Relaxed structures: Eu2Rh2Al8SiGe3

Hydrostatic pressure was applied to Eu2Rh2Al8SiGe3. The atoms and the lattice relaxed at each pressure.

Eu2Rh2Al8SiGe3 (I4mm), at 4 GPa, spin-polarized, relaxed in PBEsol (VASP):
{"group": "I4mm", "cell": {"a": 5.823, "c": 16.381}, "sites": [["Al", "8c", 0.2469, 0.2469, 0.8343], ["Al", "8c", 0.2497, 0.2497, 0.167], ["Eu", "4b", 0, 0.5, 0.4976], ["Ge", "2a", 0, 0, 0.0712], ["Ge", "2a", 0, 0, 0.4267], ["Ge", "2a", 0, 0, 0.573], ["Rh", "4b", 0, 0.5, 0.2505], ["Si", "2a", 0, 0, 0.9279]]}

Eu2Rh2Al8SiGe3 (I4mm), at 8 GPa, spin-polarized, relaxed in PBEsol (VASP):
{"group": "I4mm", "cell": {"a": 5.757, "c": 16.209}, "sites": [["Al", "8c", 0.247, 0.247, 0.8348], ["Al", "8c", 0.2497, 0.2497, 0.1665], ["Eu", "4b", 0, 0.5, 0.4978], ["Ge", "2a", 0, 0, 0.071], ["Ge", "2a", 0, 0, 0.4268], ["Ge", "2a", 0, 0, 0.5727], ["Rh", "4b", 0, 0.5, 0.2504], ["Si", "2a", 0, 0, 0.9281]]}

Eu2Rh2Al8SiGe3 (I4mm), at 16 GPa, spin-polarized, relaxed in PBEsol (VASP):
{"group": "I4mm", "cell": {"a": 5.649, "c": 15.931}, "sites": [["Al", "8c", 0.247, 0.247, 0.8356], ["Al", "8c", 0.2496, 0.2496, 0.1656], ["Eu", "4b", 0, 0.5, 0.498], ["Ge", "2a", 0, 0, 0.0709], ["Ge", "2a", 0, 0, 0.427], ["Ge", "2a", 0, 0, 0.5724], ["Rh", "4b", 0, 0.5, 0.2504], ["Si", "2a", 0, 0, 0.9284]]}
